Relaxed structures: SnSi4C3Ge2

One point defect at a time was put into SnSi4C3Ge2: Sn-on-C antisite (site 2 of 3); Ge-on-Si antisite (site 1 of 4). The perfect cell has 30 atoms. Its lattice was held, and the atoms relaxed.

A neutral Sn-on-C antisite (site 2 of 3) in SnSi4C3Ge2 (P3m1), 30-atom cell, relaxed in PBEsol (GPAW):
{"group": "P31m", "cell": {"a": 6.007, "c": 14.711}, "sites": [["C", "2b", "1/3", "2/3", 0.5727], ["C", "3c", 0, 0.3265, 0.1345], ["C", "3c", 0, 0.3686, 0.7422], ["Ge", "1a", 0, 0, 0.925], ["Ge", "2b", "1/3", "2/3", 0.9387], ["Ge", "3c", 0, 0.6354, 0.3602], ["Si", "1a", 0, 0, 0.3945], ["Si", "1a", 0, 0, 0.7617], ["Si", "2b", "1/3", "2/3", 0.4449], ["Si", "2b", "1/3", "2/3", 0.7791], ["Si", "3c", 0, 0.3226, 0.0085], ["Si", "3c", 0, 0.3964, 0.6143], ["Sn", "1a", 0, 0, 0.5606], ["Sn", "3c", 0, 0.6594, 0.186]]}

A neutral Ge-on-Si antisite (site 1 of 4) in SnSi4C3Ge2 (P3m1), 30-atom cell, relaxed in PBEsol (GPAW):
{"group": "P31m", "cell": {"a": 6.007, "c": 14.711}, "sites": [["C", "1a", 0, 0, 0.5728], ["C", "2b", "1/3", "2/3", 0.57], ["C", "3c", 0, 0.3331, 0.1348], ["C", "3c", 0, 0.3344, 0.7357], ["Ge", "1a", 0, 0, 0.4371], ["Ge", "1a", 0, 0, 0.9319], ["Ge", "2b", "1/3", "2/3", 0.9324], ["Ge", "3c", 0, 0.6561, 0.3642], ["Si", "1a", 0, 0, 0.7693], ["Si", "2b", "1/3", "2/3", 0.4417], ["Si", "2b", "1/3", "2/3", 0.7699], ["Si", "3c", 0, 0.3321, 0.6064], ["Si", "3c", 0, 0.3329, 0.0079], ["Sn", "3c", 0, 0.6664, 0.1879]]}
